Computed properties of Al8As3PSb4 (R3m)

This crystal was modelled from Ga2AsSb (R3m; itself made from GaSb by substitution) by replacing Ga by Al, then replacing 25% of the As by P in an ordered pattern.

The geometry is from PBEsol (VASP, 370 eV cutoff) under symmetry constraints. Single-point runs followed with the hybrid HSE03 (VASP). Values from the machine-learned potential MACE-MPA-0 follow a separate relaxation.

Computing times, on virtual CPUs of a shared server
Method | k-points | One run
PBEsol (VASP) | 4×4×4 | 2 min on 1 CPU
mBJ (VASP) | 4×4×4 | 6.9 min on 1 CPU
HSE03 (VASP) | 2×2×2 | 9.2 min on 1 CPU
MACE-MPA-0 | n/a | under 1 s on 1 CPU
One run is the wall time to compute the 16-atom cell from scratch, at fixed geometry with those k-points, plus any analysis of its bands, orbitals and charges, which differs between methods.

The formation energy's elemental references include orthorhombic P.

The crystal is trigonal (R3m). Its primitive cell in extended XYZ format, in Å:
16
Lattice="4.1673 7.218 0 8.3347 0 0 -4.1673 2.406 -6.8298" pbc="T T T"
Al 4.167 2.406 -6.714
Al 0 2.453 -6.707
Al 6.292 5.991 -6.707
Al 2.043 5.991 -6.707
Al 0 4.812 -3.585
Al 4.167 4.81 -3.532
Al 2.082 8.422 -3.532
Al 6.253 8.422 -3.532
P 0 4.812 -5.984
As 4.167 4.814 -5.989
As 2.086 8.42 -5.989
As 6.249 8.42 -5.989
Sb 4.167 7.218 -2.538
Sb 8.335 7.212 -2.541
Sb 2.078 3.612 -2.541
Sb 6.256 3.612 -2.541

Property | Method and value
Band gap (eV) | PBEsol gives 0.39, HSE03 gives 0.99
Formation energy (eV/atom) | PBEsol gives −0.238, MACE-MPA-0 gives −0.299
Volume per atom (Å³) | PBEsol gives 25.68, MACE-MPA-0 gives 25.93
Bulk modulus (GPa) | MACE-MPA-0 gives 63

In PBEsol the gap is direct in this ordered cell; the valence edge is mainly Sb p; the conduction edge is mainly Al s and As s.

At 0 K, MACE-MPA-0 finds no imaginary vibration at the zone centre.